Relaxed structures: NbMo3S7Se

In NbMo3S7Se, every Mo atom was replaced by Sn or W. Each began in the structure of NbMo3S7Se, and the atoms and the lattice relaxed within its symmetry.

NbSn3S7Se (P3m1), held on the lattice of NbMo3S7Se, relaxed in PBE+D3(BJ) (GPAW):
{"group": "P3m1", "cell": {"a": 3.202, "c": 24.146}, "sites": [["Nb", "1b", "1/3", "2/3", 0.1303], ["S", "1b", "1/3", "2/3", 0.3016], ["S", "1b", "1/3", "2/3", 0.4423], ["S", "1b", "1/3", "2/3", 0.9562], ["S", "1c", "2/3", "1/3", 0.0643], ["S", "1c", "2/3", "1/3", 0.196], ["S", "1c", "2/3", "1/3", 0.5479], ["S", "1c", "2/3", "1/3", 0.69], ["Se", "1b", "1/3", "2/3", 0.795], ["Sn", "1b", "1/3", "2/3", 0.6185], ["Sn", "1c", "2/3", "1/3", 0.3717], ["Sn", "1c", "2/3", "1/3", 0.8862]]}
